Relaxed structures from a DFT study of Br on O's site in TiO2 (I41/amd)

They can include metastable forms and reference structures, such as a clean host or a free molecule. Learned potentials proposed many of the starting structures, and made any amorphous part.

A periodic cell (BrO47Ti24, charge +6, net moment 1 μB), relaxed in HSE06:
72
Lattice="0 0 9.58 -7.5551 7.5551 0 -9.4438 -1.8888 4.79" pbc="T T T"
Br -1.962 0.86 1.003
O -3.687 0.918 1.218
Ti -3.97 3.029 1.2
Ti -7.32 6.376 1.358
O -9.471 6.645 1.458
O -5.725 2.867 1.569
O -7.559 2.803 3.126
O -3.75 2.914 3.115
O -11.332 6.492 3.147
O -7.568 6.525 3.147
Ti -9.45 2.951 3.527
Ti -5.707 -0.996 3.613
Ti -5.685 2.799 3.599
Ti -9.495 6.61 3.666
O -1.908 0.936 3.946
O -5.653 0.912 3.965
O -9.404 0.996 4.048
O -13.2 4.68 3.993
O -9.436 4.727 4.005
O -5.629 4.683 4.011
O -9.345 -1.461 5.176
O -5.659 -0.974 5.537
O -5.689 2.794 5.539
O -9.429 6.636 5.543
O -13.118 2.854 5.564
O -9.426 2.916 5.62
Ti -5.667 0.939 5.908
Ti -1.862 0.958 5.934
Ti -9.287 1.211 5.996
Ti -5.639 4.682 5.975
Ti -13.106 4.756 5.99
Ti -9.38 4.816 6.034
O -11.309 0.819 6.196
O -7.539 0.861 6.333
O -3.781 0.949 6.355
O -14.988 4.57 6.434
O -7.524 4.673 6.364
O -11.269 4.75 6.434
O -9.477 0.913 7.865
O -5.695 0.872 7.911
O -1.842 0.904 7.869
O -5.672 4.728 7.976
O -13.152 4.755 7.988
O -9.365 4.886 7.973
Ti -3.843 0.933 8.191
Ti -7.563 0.77 8.341
Ti -7.514 4.393 8.289
Ti -11.35 1.011 8.424
Ti -14.978 4.628 8.415
Ti -11.259 4.745 8.367
O -7.599 2.698 8.706
O -7.587 -1.021 8.768
O -11.233 2.859 8.756
O -3.826 2.715 8.871
O -11.335 6.688 8.906
O -7.555 4.734 10.164
O -11.353 0.943 10.3
O -7.567 0.909 10.312
O -11.392 4.648 10.369
O -15.079 4.675 10.36
Ti -7.592 -1.03 10.727
Ti -7.607 2.713 10.758
Ti -11.353 2.783 10.79
Ti -11.565 6.38 10.808
O -9.438 -0.878 11.095
O -5.735 -0.915 11.178
O -13.218 2.763 11.205
O -9.446 2.875 11.179
O -7.582 -1.066 12.709
O -11.323 2.768 12.735
Ti -9.398 -0.683 13.015
Ti -13.214 2.829 13.143

A periodic cell (BrO47Ti24, charge +5), relaxed in HSE06:
72
Lattice="0 0 9.58 -7.5551 7.5551 0 -9.4438 -1.8888 4.79" pbc="T T T"
Ti -3.921 3.055 1.177
Ti -7.384 6.239 1.221
Br -1.735 0.957 1.356
O -9.407 6.607 1.429
O -5.674 2.709 1.596
O -3.744 2.909 3.132
O -11.279 6.59 3.111
O -7.592 6.639 3.107
O -7.558 2.732 3.167
Ti -9.436 2.963 3.545
Ti -5.639 -0.926 3.582
Ti -5.654 2.821 3.605
Ti -9.447 6.628 3.656
O -5.597 0.947 4
O -13.159 4.73 3.989
O -9.424 4.745 3.956
O -5.703 4.713 3.99
O -1.948 0.969 4.096
O -9.388 0.752 4.238
O -5.642 -0.924 5.54
O -5.677 2.834 5.555
O -13.269 2.9 5.579
O -9.393 2.983 5.573
O -9.436 6.628 5.56
Ti -5.668 0.97 5.952
Ti -1.892 0.979 5.981
Ti -9.31 1.299 6
Ti -5.656 4.714 5.976
Ti -13.177 4.812 5.971
Ti -9.413 4.852 6.077
O -11.33 0.974 6.228
O -7.543 0.898 6.366
O -3.78 0.975 6.398
O -11.311 4.749 6.419
O -7.535 4.73 6.419
O -15.074 4.77 6.399
O -9.496 0.871 7.874
O -5.693 0.932 7.947
O -1.898 0.951 7.949
O -13.213 4.71 7.958
O -5.67 4.746 7.972
O -9.416 4.84 7.985
Ti -7.554 0.84 8.346
Ti -3.801 0.966 8.257
Ti -7.526 4.548 8.339
Ti -11.352 4.736 8.346
Ti -15.084 4.695 8.381
Ti -11.353 1.023 8.457
O -7.618 2.777 8.726
O -7.547 -0.983 8.773
O -3.863 2.805 8.849
O -11.265 2.858 8.79
O -11.404 6.654 8.842
O -7.486 6.835 9.059
O -7.616 0.887 10.311
O -7.44 4.553 10.345
O -15.078 4.704 10.348
O -11.32 0.974 10.364
O -11.362 4.672 10.375
O -3.426 0.951 10.503
Ti -7.52 -1.013 10.755
Ti -7.576 2.651 10.806
Ti -11.336 2.798 10.825
Ti -11.44 6.412 10.75
O -5.652 -0.86 11.141
O -9.434 -0.961 11.16
O -13.216 2.821 11.211
O -9.438 2.87 11.208
O -7.502 -0.959 12.703
O -11.309 2.751 12.774
Ti -9.412 -0.945 13.009
Ti -13.232 2.867 13.138

A periodic cell (BrO47Ti24, charge +4, net moment 1 μB), relaxed in HSE06:
72
Lattice="0 0 9.58 -7.5551 7.5551 0 -9.4438 -1.8888 4.79" pbc="T T T"
Ti -3.916 2.992 1.182
Ti -7.401 6.278 1.222
Br -1.632 0.956 1.328
O -9.38 6.566 1.444
O -5.684 2.78 1.605
O -3.735 2.885 3.128
O -11.274 6.603 3.104
O -7.567 6.584 3.144
O -7.552 2.753 3.167
Ti -9.434 2.928 3.546
Ti -5.645 -0.941 3.592
Ti -5.652 2.822 3.608
Ti -9.432 6.617 3.643
O -5.607 0.944 3.999
O -13.158 4.73 3.992
O -9.434 4.733 3.97
O -5.665 4.71 3.995
O -1.916 0.961 4.086
O -9.39 0.796 4.198
O -5.629 -0.935 5.543
O -5.694 2.83 5.561
O -13.27 2.882 5.57
O -9.355 2.956 5.576
O -9.442 6.627 5.554
Ti -5.659 0.949 5.953
Ti -1.933 0.987 5.984
Ti -9.317 1.265 6.01
Ti -5.648 4.709 5.976
Ti -13.175 4.777 5.974
Ti -9.418 4.839 6.055
O -11.295 1.01 6.245
O -7.547 0.858 6.378
O -3.793 0.971 6.397
O -11.306 4.725 6.407
O -7.532 4.748 6.419
O -15.079 4.789 6.399
O -9.466 0.941 7.926
O -1.903 0.949 7.933
O -5.678 0.948 7.951
O -13.205 4.709 7.955
O -5.661 4.741 7.966
O -9.411 4.816 7.974
Ti -3.809 0.963 8.323
Ti -7.521 4.601 8.34
Ti -7.55 0.867 8.362
Ti -15.079 4.703 8.385
Ti -11.338 4.739 8.356
Ti -11.335 1.006 8.451
O -7.588 2.801 8.748
O -7.547 -0.973 8.785
O -3.815 2.833 8.819
O -11.283 2.851 8.795
O -11.369 6.627 8.808
O -7.487 6.776 9.004
O -7.583 0.898 10.33
O -11.329 0.973 10.359
O -3.805 0.953 10.428
O -7.443 4.588 10.356
O -15.097 4.707 10.35
O -11.348 4.696 10.362
Ti -7.533 -1.01 10.76
Ti -7.58 2.679 10.794
Ti -11.34 2.831 10.802
Ti -11.444 6.48 10.752
O -9.439 -0.953 11.181
O -5.667 -0.94 11.158
O -13.212 2.834 11.199
O -9.436 2.861 11.201
O -7.52 -0.954 12.722
O -11.305 2.773 12.765
Ti -9.434 -0.946 13.018
Ti -13.217 2.851 13.149

A periodic cell (BrO47Ti24, charge +3), relaxed in HSE06:
72
Lattice="0 0 9.58 -7.5551 7.5551 0 -9.4438 -1.8888 4.79" pbc="T T T"
Ti -3.846 2.82 1.182
Ti -7.688 6.284 1.222
O -5.711 2.849 1.615
O -9.454 6.737 1.589
O -11.318 6.605 3.131
O -7.603 2.752 3.18
O -3.81 2.823 3.169
O -7.565 6.552 3.169
Ti -9.494 2.935 3.55
Ti -5.616 -0.957 3.591
Ti -5.685 2.811 3.587
Ti -9.462 6.682 3.577
O -5.677 0.94 3.982
O -1.871 0.97 4.003
O -13.234 4.708 3.993
O -9.442 4.748 3.97
O -5.688 4.701 4.007
O -9.533 0.806 4.182
O -5.409 -0.949 5.512
O -13.205 2.818 5.565
O -5.695 2.826 5.566
O -9.54 2.962 5.562
O -9.486 6.658 5.553
Ti -5.54 0.961 5.941
Ti -13.095 4.671 5.948
Ti -1.897 1.013 5.985
Ti -9.616 1.271 6.009
Ti -5.658 4.68 6
Ti -9.434 4.866 6.003
Br -7.971 -0.931 6.112
O -7.664 1.025 6.241
O -15.196 4.623 6.274
O -11.388 0.89 6.399
O -3.77 1.046 6.378
O -11.32 4.694 6.408
O -7.58 4.721 6.41
O -5.739 0.889 7.866
O -1.925 0.936 7.945
O -13.279 4.728 7.894
O -9.464 1.007 7.951
O -9.459 4.783 7.961
O -5.708 4.752 7.968
Ti -7.578 4.636 8.336
Ti -7.593 0.929 8.417
Ti -11.384 0.964 8.391
Ti -3.802 0.955 8.38
Ti -15.136 4.664 8.44
Ti -11.369 4.73 8.391
O -11.377 2.85 8.793
O -7.548 2.812 8.76
O -3.853 2.829 8.787
O -11.375 6.615 8.773
O -7.561 -0.97 8.867
O -7.609 6.727 8.967
O -7.581 0.922 10.338
O -11.343 0.964 10.348
O -3.838 0.951 10.327
O -11.321 4.73 10.35
O -7.692 4.59 10.357
O -15.128 4.682 10.359
Ti -11.351 6.625 10.734
Ti -7.48 -1.009 10.777
Ti -7.584 2.707 10.83
Ti -11.365 2.855 10.769
O -5.651 -0.954 11.158
O -9.45 -0.937 11.194
O -13.245 2.827 11.194
O -9.484 2.803 11.211
O -7.532 -0.961 12.718
O -11.358 2.815 12.757
Ti -9.434 -0.947 13.031
Ti -13.248 2.828 13.167

A periodic cell (BrO47Ti24, charge +2, net moment 1 μB), relaxed in HSE06:
72
Lattice="0 0 9.58 -7.5551 7.5551 0 -9.4438 -1.8888 4.79" pbc="T T T"
Ti -3.849 2.825 1.174
Ti -7.593 6.261 1.274
O -5.697 2.857 1.609
O -9.417 6.685 1.599
O -7.576 2.781 3.167
O -3.798 2.82 3.16
O -7.552 6.518 3.187
O -11.329 6.617 3.155
Ti -9.475 2.898 3.528
Ti -5.663 -0.975 3.582
Ti -5.674 2.815 3.6
Ti -9.454 6.647 3.567
O -5.643 0.923 3.999
O -1.844 0.971 4.001
O -13.252 4.71 4.013
O -5.656 4.678 4.038
O -9.457 4.761 3.964
O -9.571 0.95 4.08
O -13.115 2.798 5.543
O -9.51 2.989 5.544
O -5.683 -0.967 5.567
O -5.672 2.81 5.58
O -9.464 6.663 5.55
Br -8.504 -0.838 5.933
Ti -5.569 0.92 5.946
Ti -1.893 0.998 5.972
Ti -9.648 1.295 6.022
Ti -13.222 4.662 5.991
Ti -5.668 4.682 5.996
Ti -9.476 4.862 5.996
O -7.575 1.194 6.315
O -11.38 0.902 6.392
O -3.769 0.96 6.389
O -15.074 4.346 6.441
O -7.57 4.747 6.407
O -11.343 4.754 6.412
O -5.698 0.873 7.912
O -1.892 0.942 7.957
O -9.47 1.079 7.952
O -5.689 4.737 7.976
O -13.222 4.764 7.971
O -9.447 4.753 7.95
Ti -7.56 4.703 8.328
Ti -3.805 0.94 8.385
Ti -11.374 0.959 8.408
Ti -7.566 0.951 8.404
Ti -15.091 4.658 8.381
Ti -11.342 4.738 8.379
O -7.588 -0.974 8.78
O -7.51 2.811 8.768
O -3.836 2.818 8.774
O -11.378 2.853 8.792
O -11.32 6.619 8.799
O -7.574 6.661 8.94
O -7.553 0.907 10.326
O -3.818 0.949 10.345
O -7.71 4.581 10.347
O -11.373 0.959 10.351
O -15.116 4.69 10.358
O -11.294 4.732 10.365
Ti -7.492 -1.03 10.739
Ti -7.573 2.705 10.799
Ti -11.369 2.871 10.763
Ti -11.328 6.62 10.76
O -5.649 -0.977 11.159
O -9.446 -0.922 11.195
O -13.239 2.834 11.188
O -9.469 2.767 11.192
O -7.539 -0.939 12.685
O -11.354 2.865 12.736
Ti -9.456 -0.902 13.052
Ti -13.226 2.826 13.163

A periodic cell (BrO47Ti24, charge +1), relaxed in HSE06:
72
Lattice="0 0 9.58 -7.5551 7.5551 0 -9.4438 -1.8888 4.79" pbc="T T T"
Ti -3.764 2.87 1.206
Ti -7.474 6.259 1.277
O -5.664 2.783 1.62
O -9.508 6.257 1.658
O -7.56 2.844 3.148
O -3.788 2.77 3.191
O -7.546 6.473 3.194
O -11.354 6.703 3.181
Ti -9.454 2.85 3.528
Ti -5.661 -0.938 3.59
Ti -5.669 2.819 3.585
Ti -9.476 6.582 3.561
O -5.706 0.943 4.019
O -1.836 0.964 3.968
O -13.185 4.73 3.987
O -9.509 4.748 4.015
O -5.62 4.698 4.006
O -9.389 0.967 4.078
O -13.351 2.862 5.544
O -5.686 -0.946 5.564
O -5.719 2.827 5.577
O -9.355 2.988 5.551
O -9.483 6.656 5.555
Br -10.194 -0.942 5.889
Ti -1.93 1.006 5.938
Ti -5.648 0.933 5.977
Ti -13.207 4.724 5.964
Ti -5.651 4.683 5.977
Ti -9.464 4.862 5.999
Ti -9.37 1.306 6.076
O -7.566 0.936 6.401
O -3.796 0.975 6.376
O -15.129 4.73 6.397
O -11.347 4.723 6.397
O -7.557 4.799 6.402
O -11.39 1.327 6.455
O -1.901 0.949 7.893
O -13.23 4.726 7.941
O -5.665 4.694 7.948
O -5.654 0.912 7.961
O -9.436 1.055 7.98
O -9.449 4.735 7.965
Ti -7.55 4.704 8.32
Ti -7.536 0.931 8.373
Ti -3.765 0.949 8.392
Ti -11.358 0.987 8.372
Ti -15.099 4.708 8.394
Ti -11.354 4.725 8.384
O -7.584 -0.972 8.791
O -7.523 2.792 8.762
O -3.753 2.831 8.815
O -11.343 2.86 8.817
O -11.309 6.615 8.809
O -7.496 6.59 8.873
O -7.563 0.899 10.348
O -11.356 0.966 10.348
O -7.507 4.571 10.328
O -11.454 4.713 10.348
O -3.704 0.949 10.375
O -15.091 4.707 10.354
Ti -7.516 -1.004 10.757
Ti -7.532 2.705 10.778
Ti -11.357 2.861 10.775
Ti -11.321 6.591 10.778
O -9.444 -0.945 11.184
O -5.676 -0.942 11.192
O -13.234 2.804 11.195
O -9.454 2.832 11.182
O -7.569 -0.965 12.751
O -11.335 2.823 12.756
Ti -9.429 -0.944 13.051
Ti -13.236 2.831 13.169

A periodic cell (BrO47Ti24, net moment 1 μB), relaxed in HSE06:
72
Lattice="0 0 9.58 -7.5551 7.5551 0 -9.4438 -1.8888 4.79" pbc="T T T"
Ti -3.769 2.875 1.205
Ti -7.48 6.255 1.28
O -5.666 2.782 1.622
O -9.508 6.252 1.662
O -7.563 2.842 3.152
O -3.799 2.777 3.196
O -7.558 6.475 3.197
O -11.357 6.701 3.185
Ti -9.463 2.845 3.528
Ti -5.673 -0.943 3.59
Ti -5.671 2.814 3.588
Ti -9.484 6.577 3.565
O -5.71 0.942 4.019
O -1.849 0.962 3.966
O -13.187 4.733 3.987
O -9.512 4.745 4.016
O -5.635 4.697 4.003
O -9.393 0.971 4.081
O -13.361 2.864 5.549
O -5.695 -0.95 5.566
O -5.715 2.824 5.58
O -9.365 2.987 5.555
O -9.482 6.649 5.559
Br -10.198 -0.93 5.9
Ti -1.936 1.002 5.943
Ti -5.652 0.946 5.985
Ti -13.209 4.734 5.967
Ti -5.659 4.694 5.98
Ti -9.466 4.862 6.006
Ti -9.376 1.308 6.076
O -7.578 0.942 6.4
O -3.801 0.968 6.376
O -15.141 4.735 6.395
O -11.357 4.731 6.397
O -7.562 4.793 6.401
O -11.402 1.334 6.456
O -1.898 0.949 7.898
O -13.246 4.733 7.944
O -5.669 0.916 7.965
O -9.453 1.06 7.983
O -9.459 4.742 7.972
O -5.666 4.698 7.95
Ti -7.555 4.69 8.319
Ti -7.537 0.925 8.373
Ti -3.77 0.942 8.389
Ti -11.358 0.987 8.379
Ti -15.099 4.706 8.396
Ti -11.354 4.725 8.388
O -7.598 -0.973 8.789
O -7.538 2.796 8.764
O -3.762 2.84 8.816
O -11.36 2.858 8.818
O -11.325 6.617 8.811
O -7.501 6.6 8.873
O -7.505 4.568 10.332
O -7.556 0.898 10.352
O -11.346 0.963 10.351
O -3.707 0.952 10.381
O -15.083 4.704 10.355
O -11.444 4.713 10.354
Ti -7.525 -0.999 10.761
Ti -7.541 2.705 10.782
Ti -11.37 2.858 10.776
Ti -11.33 6.595 10.779
O -9.438 -0.963 11.177
O -5.667 -0.95 11.19
O -13.231 2.794 11.195
O -9.448 2.819 11.182
O -7.562 -0.962 12.748
O -11.332 2.822 12.76
Ti -9.444 -0.959 13.047
Ti -13.246 2.823 13.171

A periodic cell (BrO47Ti24, charge +7), relaxed in DD-RSH-CAM:
72
Lattice="0 0 9.58 -7.5551 7.5551 0 -9.4438 -1.8888 4.79" pbc="T T T"
Ti -3.781 2.837 1.159
Ti -7.509 6.235 1.166
O -5.649 2.769 1.609
O -9.339 6.605 1.644
O -7.555 2.68 3.13
O -3.793 2.796 3.162
O -11.324 6.634 3.158
O -7.527 6.703 3.296
Ti -9.456 2.804 3.483
Ti -9.59 6.38 3.546
Ti -5.633 -1.001 3.61
Ti -5.688 2.717 3.586
O -1.485 0.934 3.769
O -9.389 4.656 3.915
O -5.64 0.897 4.021
O -5.665 4.632 3.986
O -13.156 4.703 4.008
O -9.435 0.768 4.204
O -9.512 6.677 5.44
O -5.717 -0.974 5.544
O -9.42 2.966 5.542
O -13.206 2.821 5.556
O -5.702 2.807 5.563
Ti -5.665 0.89 5.939
Ti -13.173 4.696 5.946
Ti -9.448 1.296 5.957
Ti -5.615 4.642 5.995
Ti -9.453 4.869 6.025
Ti -1.979 0.987 6.068
O -7.616 0.931 6.435
O -3.798 0.93 6.383
O -11.308 4.768 6.396
O -7.525 4.82 6.401
O -11.255 0.975 6.451
O -15.147 4.669 6.451
Br -9.421 -0.956 7.813
O -5.632 0.894 7.949
O -1.885 0.957 7.902
O -5.652 4.745 7.939
O -9.403 4.84 7.918
O -13.163 4.733 7.952
O -9.43 0.83 8.085
Ti -7.367 1.156 8.338
Ti -7.501 4.735 8.272
Ti -3.771 0.979 8.4
Ti -11.506 1.181 8.379
Ti -14.894 4.46 8.378
Ti -11.271 4.815 8.378
O -7.915 -0.958 8.558
O -7.56 2.878 8.708
O -3.787 2.829 8.798
O -11.288 2.898 8.776
O -11.305 6.634 8.811
O -7.519 6.754 8.989
O -11.418 0.882 10.249
O -7.447 0.856 10.23
O -14.985 4.763 10.248
O -3.698 0.951 10.334
O -7.539 4.566 10.336
O -11.262 4.725 10.351
Ti -11.293 6.642 10.729
Ti -7.506 2.664 10.815
Ti -11.34 2.886 10.783
Ti -7.424 -1.012 10.857
O -5.604 -0.95 11.173
O -9.422 -0.95 11.172
O -9.431 2.722 11.19
O -13.2 2.823 11.19
O -7.516 -0.993 12.693
O -11.303 2.779 12.728
Ti -9.423 -0.957 12.963
Ti -13.2 2.822 13.167

A periodic cell (BrO47Ti24, charge +6, net moment 1 μB), relaxed in DD-RSH-CAM:
72
Lattice="0 0 9.58 -7.5551 7.5551 0 -9.4438 -1.8888 4.79" pbc="T T T"
Br -1.949 0.87 1.006
Ti -3.981 3.036 1.207
O -3.628 0.931 1.274
Ti -7.301 6.329 1.322
O -9.456 6.701 1.466
O -5.729 2.859 1.582
O -7.564 2.783 3.13
O -3.763 2.928 3.116
O -11.322 6.492 3.134
O -7.572 6.537 3.117
Ti -9.455 2.95 3.538
Ti -5.683 -0.975 3.607
Ti -5.689 2.812 3.611
Ti -9.467 6.619 3.664
O -1.913 0.945 3.932
O -5.631 0.918 3.974
O -13.22 4.686 4.002
O -9.43 4.733 4.003
O -5.645 4.687 4.019
O -9.429 0.976 4.133
O -9.341 -1.685 4.972
O -5.683 -0.97 5.521
O -5.7 2.8 5.533
O -9.421 6.654 5.528
O -13.12 2.857 5.552
O -9.435 2.964 5.615
Ti -5.682 0.934 5.901
Ti -1.86 0.969 5.954
Ti -9.302 1.286 6.038
Ti -5.65 4.69 5.98
Ti -13.112 4.759 5.981
Ti -9.389 4.84 6.034
O -11.31 0.823 6.241
O -7.564 0.877 6.348
O -3.801 0.938 6.349
O -7.528 4.695 6.381
O -11.281 4.788 6.437
O -14.985 4.553 6.453
O -1.858 0.973 7.835
O -9.479 0.943 7.885
O -5.7 0.875 7.891
O -5.668 4.685 7.965
O -13.15 4.75 7.986
O -9.374 4.827 7.96
Ti -3.853 0.933 8.174
Ti -7.558 0.764 8.342
Ti -7.517 4.367 8.287
Ti -11.367 0.988 8.434
Ti -14.98 4.633 8.414
Ti -11.272 4.722 8.369
O -7.589 2.68 8.731
O -7.581 -1.024 8.768
O -11.271 2.856 8.776
O -3.835 2.694 8.9
O -11.327 6.717 8.92
O -7.558 4.701 10.155
O -11.355 0.943 10.3
O -7.558 0.89 10.311
O -15.08 4.674 10.353
O -11.331 4.661 10.357
Ti -7.583 -1.031 10.728
Ti -7.617 2.676 10.775
Ti -11.361 2.794 10.785
Ti -11.547 6.383 10.807
O -9.43 -0.912 11.101
O -5.71 -0.964 11.17
O -13.213 2.79 11.213
O -9.449 2.836 11.2
O -7.555 -0.956 12.674
O -11.325 2.782 12.735
Ti -9.382 -0.686 13.01
Ti -13.212 2.846 13.145

A periodic cell (BrO47Ti24, charge +5), relaxed in DD-RSH-CAM:
72
Lattice="0 0 9.58 -7.5551 7.5551 0 -9.4438 -1.8888 4.79" pbc="T T T"
Ti -3.92 3.067 1.175
Ti -7.387 6.234 1.231
Br -1.766 0.961 1.356
O -9.415 6.626 1.446
O -5.68 2.767 1.606
O -3.742 2.895 3.12
O -11.279 6.601 3.108
O -7.586 6.616 3.102
O -7.56 2.756 3.154
Ti -9.438 3.002 3.53
Ti -5.651 -0.926 3.581
Ti -5.649 2.818 3.606
Ti -9.446 6.645 3.652
O -9.425 4.764 3.946
O -5.609 0.946 4.004
O -13.174 4.729 3.997
O -5.68 4.709 4.002
O -1.92 0.969 4.097
O -9.389 0.723 4.288
O -5.673 -0.927 5.531
O -5.663 2.829 5.546
O -9.424 2.989 5.54
O -9.427 6.631 5.548
O -13.23 2.901 5.563
Ti -5.666 0.966 5.949
Ti -1.883 0.98 5.983
Ti -9.311 1.317 6.022
Ti -5.655 4.716 5.968
Ti -13.179 4.812 5.971
Ti -9.415 4.851 6.065
O -11.334 0.96 6.242
O -7.545 0.942 6.382
O -3.78 0.962 6.404
O -15.07 4.696 6.415
O -7.537 4.701 6.411
O -11.312 4.776 6.428
O -9.493 0.903 7.88
O -5.678 0.902 7.931
O -1.896 0.959 7.935
O -13.202 4.732 7.954
O -5.674 4.732 7.964
O -9.406 4.807 7.96
Ti -7.536 0.821 8.347
Ti -3.791 0.956 8.252
Ti -7.525 4.489 8.319
Ti -11.345 4.734 8.344
Ti -15.074 4.691 8.386
Ti -11.355 1.021 8.457
O -7.592 2.748 8.723
O -7.569 -0.991 8.778
O -11.294 2.853 8.791
O -3.864 2.792 8.862
O -11.384 6.653 8.863
O -7.481 6.91 9.122
O -7.564 0.889 10.306
O -11.341 0.975 10.349
O -7.498 4.558 10.305
O -15.091 4.704 10.341
O -11.331 4.669 10.365
O -3.441 0.953 10.525
Ti -7.53 -1.008 10.756
Ti -7.576 2.657 10.805
Ti -11.34 2.798 10.817
Ti -11.442 6.397 10.76
O -9.435 -0.943 11.172
O -5.652 -0.92 11.154
O -13.218 2.834 11.219
O -9.44 2.836 11.208
O -7.509 -0.944 12.686
O -11.31 2.779 12.757
Ti -9.41 -0.927 13.027
Ti -13.234 2.872 13.134

A periodic cell (BrO47Ti24, charge +4, net moment 1 μB), relaxed in DD-RSH-CAM:
72
Lattice="0 0 9.58 -7.5551 7.5551 0 -9.4438 -1.8888 4.79" pbc="T T T"
Ti -3.911 3.01 1.186
Ti -7.412 6.271 1.225
Br -1.66 0.959 1.328
O -9.379 6.554 1.47
O -5.685 2.822 1.617
O -3.734 2.876 3.116
O -11.277 6.603 3.101
O -7.564 6.576 3.138
O -7.552 2.761 3.16
Ti -9.433 2.949 3.543
Ti -5.652 -0.944 3.586
Ti -5.649 2.823 3.609
Ti -9.428 6.625 3.637
O -5.611 0.944 4.004
O -13.168 4.731 4.006
O -9.428 4.739 3.972
O -5.653 4.708 4.012
O -1.898 0.963 4.088
O -9.385 0.775 4.224
O -5.658 -0.934 5.532
O -9.437 6.625 5.543
O -5.677 2.83 5.55
O -13.252 2.886 5.564
O -9.383 2.962 5.555
Ti -5.661 0.953 5.951
Ti -1.923 0.981 5.977
Ti -9.324 1.276 6.015
Ti -5.646 4.712 5.975
Ti -13.181 4.786 5.977
Ti -9.418 4.837 6.047
O -11.291 1.027 6.266
O -7.545 0.899 6.394
O -3.791 0.963 6.399
O -11.308 4.749 6.42
O -7.53 4.736 6.425
O -15.081 4.751 6.414
O -5.671 0.927 7.938
O -9.46 0.955 7.922
O -1.9 0.953 7.911
O -13.203 4.731 7.949
O -5.658 4.733 7.962
O -9.407 4.79 7.957
Ti -3.8 0.959 8.303
Ti -7.516 4.57 8.334
Ti -7.544 0.861 8.361
Ti -11.331 1.009 8.445
Ti -15.081 4.7 8.386
Ti -11.335 4.739 8.352
O -7.565 -0.975 8.787
O -7.565 2.789 8.757
O -3.794 2.828 8.834
O -11.295 2.852 8.803
O -11.331 6.629 8.83
O -7.481 6.811 9.029
O -7.548 0.9 10.322
O -11.34 0.973 10.347
O -7.488 4.587 10.332
O -15.103 4.705 10.34
O -3.914 0.951 10.434
O -11.338 4.688 10.356
Ti -7.533 -1.009 10.756
Ti -7.574 2.682 10.797
Ti -11.34 2.82 10.799
Ti -11.437 6.456 10.761
O -5.663 -0.976 11.164
O -9.436 -0.945 11.18
O -13.21 2.833 11.216
O -9.433 2.833 11.211
O -7.517 -0.943 12.699
O -11.303 2.787 12.752
Ti -9.43 -0.938 13.02
Ti -13.213 2.854 13.148

A periodic cell (BrO47Ti24, charge +3), relaxed in DD-RSH-CAM:
72
Lattice="0 0 9.58 -7.5551 7.5551 0 -9.4438 -1.8888 4.79" pbc="T T T"
Ti -3.845 2.821 1.183
Ti -7.686 6.276 1.229
O -5.71 2.834 1.624
O -9.457 6.692 1.601
O -11.323 6.618 3.124
O -7.604 2.766 3.166
O -3.811 2.824 3.159
O -7.566 6.55 3.162
Ti -9.495 2.945 3.546
Ti -5.618 -0.955 3.589
Ti -5.685 2.811 3.586
Ti -9.465 6.678 3.577
O -5.68 0.942 3.993
O -1.876 0.97 4.007
O -13.231 4.708 4.002
O -5.689 4.701 4.017
O -9.452 4.753 3.979
O -9.535 0.796 4.2
O -5.419 -0.948 5.501
O -9.528 2.964 5.545
O -9.477 6.655 5.543
O -13.213 2.821 5.554
O -5.687 2.826 5.556
Ti -5.533 0.965 5.939
Ti -13.092 4.672 5.946
Ti -1.898 1.008 5.979
Ti -9.616 1.279 6.014
Ti -5.658 4.682 5.997
Ti -9.436 4.862 6.001
Br -7.968 -0.927 6.127
O -7.669 1.015 6.254
O -15.201 4.634 6.288
O -11.387 0.921 6.411
O -3.768 1.031 6.387
O -11.32 4.7 6.415
O -7.579 4.723 6.419
O -5.739 0.898 7.858
O -1.924 0.939 7.929
O -9.465 1.01 7.944
O -13.28 4.724 7.883
O -5.708 4.743 7.957
O -9.457 4.776 7.951
Ti -7.577 4.626 8.334
Ti -7.592 0.927 8.418
Ti -11.386 0.965 8.393
Ti -3.798 0.953 8.381
Ti -15.134 4.663 8.44
Ti -11.369 4.729 8.391
O -7.555 2.808 8.766
O -3.846 2.828 8.798
O -11.378 2.85 8.804
O -11.376 6.615 8.784
O -7.562 -0.971 8.875
O -7.613 6.739 8.986
O -7.579 0.925 10.328
O -3.817 0.95 10.319
O -11.346 0.963 10.339
O -7.666 4.587 10.341
O -15.121 4.683 10.349
O -11.334 4.729 10.338
Ti -11.357 6.622 10.737
Ti -7.485 -1.005 10.775
Ti -7.584 2.712 10.825
Ti -11.368 2.853 10.768
O -5.654 -0.953 11.167
O -9.451 -0.938 11.201
O -13.246 2.825 11.206
O -9.483 2.811 11.217
O -7.537 -0.96 12.708
O -11.356 2.821 12.747
Ti -9.438 -0.947 13.031
Ti -13.248 2.827 13.166
